Relaxed structures: Li9NS3

One point defect at a time was put into Li9NS3: Li vacancy (8-fold site); He interstitial. The perfect cell has 52 atoms. Its lattice was held, and the atoms relaxed.

Li9NS3 (Pm-3m), relaxed in PBEsol+D3(BJ) (SIESTA):
{"group": "Pm-3m", "cell": {"a": 5.379}, "sites": [["Li", "1a", 0, 0, 0], ["Li", "8g", 0.2824, 0.2824, 0.2824], ["N", "1b", 0.5, 0.5, 0.5], ["S", "3d", 0, 0, 0.5]]}

A neutral Li vacancy (8-fold site) in Li9NS3 (Pm-3m), 52-atom cell, relaxed in r2SCAN (our DFT code):
{"group": "R3m", "cell": {"a": 15.51, "c": 9.498}, "sites": [["Li", "3a", 0, 0, 0.2738], ["Li", "3a", 0, 0, 0.7373], ["Li", "9b", 0.001, 0.5005, 0.7227], ["Li", "9b", 0.0722, 0.1444, 0.4318], ["Li", "9b", 0.0894, 0.1788, 0.9162], ["Li", "9b", 0.1444, 0.0722, 0.5792], ["Li", "9b", 0.1667, 0.3333, 0.3389], ["Li", "9b", 0.1672, 0.3343, 0.6218], ["Li", "9b", 0.1788, 0.0894, 0.095], ["Li", "18c", 0.0218, 0.2602, 0.7672], ["Li", "18c", 0.095, 0.4065, 0.9106], ["N", "3a", 0, 0, 0.5055], ["N", "9b", 0.1667, 0.3334, 0.8389], ["S", "9b", 0.0858, 0.1716, 0.1772], ["S", "9b", 0.1716, 0.0858, 0.8339], ["S", "18c", 0, 0.25, 0.5056]]}

A neutral Li vacancy (8-fold site) in Li9NS3 (Pm-3m), 52-atom cell, relaxed in PBEsol (our DFT code):
{"group": "R3m", "cell": {"a": 15.428, "c": 9.448}, "sites": [["Li", "3a", 0, 0, 0.274], ["Li", "3a", 0, 0, 0.7372], ["Li", "9b", 0, 0.5, 0.0055], ["Li", "9b", 0.0009, 0.5005, 0.723], ["Li", "9b", 0.0723, 0.1447, 0.4318], ["Li", "9b", 0.0895, 0.1789, 0.9161], ["Li", "9b", 0.1447, 0.0723, 0.5793], ["Li", "9b", 0.1671, 0.3343, 0.6214], ["Li", "9b", 0.1789, 0.0895, 0.095], ["Li", "18c", 0.0215, 0.2601, 0.767], ["Li", "18c", 0.0948, 0.4066, 0.9107], ["N", "3a", 0, 0, 0.5056], ["N", "9b", 0, 0.5, 0.5055], ["S", "9b", 0.0859, 0.1718, 0.1773], ["S", "9b", 0.1718, 0.0859, 0.8338], ["S", "18c", 0.0833, "5/12", 0.1722]]}

A neutral Li vacancy (8-fold site) in Li9NS3 (Pm-3m), 52-atom cell, relaxed in PBEsol+D3(BJ) (SIESTA):
{"group": "R3m", "cell": {"a": 15.213, "c": 9.316}, "sites": [["Li", "3a", 0, 0, 0.2733], ["Li", "3a", 0, 0, 0.7377], ["Li", "9b", 0.0009, 0.5005, 0.7235], ["Li", "9b", 0.0725, 0.145, 0.4316], ["Li", "9b", 0.0893, 0.1785, 0.9163], ["Li", "9b", 0.145, 0.0725, 0.5794], ["Li", "9b", 0.1667, 0.3334, 0.3389], ["Li", "9b", 0.1671, 0.3343, 0.6209], ["Li", "9b", 0.1786, 0.0893, 0.0948], ["Li", "18c", 0.0212, 0.2599, 0.7669], ["Li", "18c", 0.0946, 0.4068, 0.9109], ["N", "3a", 0, 0, 0.5055], ["N", "9b", 0.1667, 0.3334, 0.8389], ["S", "9b", 0.0858, 0.1716, 0.1771], ["S", "9b", 0.1716, 0.0858, 0.834], ["S", "18c", 0, 0.25, 0.5056]]}

A neutral He interstitial in Li9NS3 (Pm-3m), 52-atom cell, relaxed in r2SCAN (our DFT code):
{"group": "I4/mmm", "cell": {"a": 10.967, "c": 10.967}, "sites": [["He", "2b", 0, 0, 0.5], ["Li", "8h", 0.2493, 0.2493, 0.5], ["Li", "16m", 0.108, 0.108, 0.1398], ["Li", "16m", 0.1095, 0.1095, 0.3551], ["Li", "32o", 0.1079, 0.3919, 0.1417], ["N", "4d", 0, 0.5, 0.25], ["N", "4e", 0, 0, 0.2477], ["S", "8f", 0.25, 0.25, 0.25], ["S", "8i", 0, 0.2502, 0], ["S", "8j", 0, 0.2521, 0.5]]}

A neutral He interstitial in Li9NS3 (Pm-3m), 52-atom cell, relaxed in PBEsol (our DFT code):
{"group": "I4/mmm", "cell": {"a": 10.909, "c": 10.909}, "sites": [["He", "2b", 0, 0, 0.5], ["Li", "8h", 0.2492, 0.2492, 0.5], ["Li", "16m", 0.1082, 0.1082, 0.1394], ["Li", "16m", 0.1098, 0.1098, 0.3552], ["Li", "32o", 0.1082, 0.3916, 0.1415], ["N", "4d", 0, 0.5, 0.25], ["N", "4e", 0, 0, 0.2477], ["S", "8f", 0.25, 0.25, 0.25], ["S", "8i", 0, 0.2503, 0], ["S", "8j", 0, 0.2519, 0.5]]}
